Relaxed structures: Pd

In pure Pd, a fraction x of the Pd atoms was replaced by Pt. Every composition used one cell of 4 atoms, and the atoms and the lattice relaxed.

Pd3Pt (Pm-3m), relaxed in PBE (VASP):
{"group": "Pm-3m", "cell": {"a": 3.943}, "sites": [["Pd", "3c", 0, 0.5, 0.5], ["Pt", "1a", 0, 0, 0]]}

PdPt (P4/mmm), relaxed in PBE (VASP):
{"group": "P4/mmm", "cell": {"a": 2.794, "c": 3.943}, "sites": [["Pd", "1d", 0.5, 0.5, 0.5], ["Pt", "1a", 0, 0, 0]]}

PdPt3 (Pm-3m), relaxed in PBE (VASP):
{"group": "Pm-3m", "cell": {"a": 3.957}, "sites": [["Pd", "1b", 0.5, 0.5, 0.5], ["Pt", "3d", 0, 0, 0.5]]}
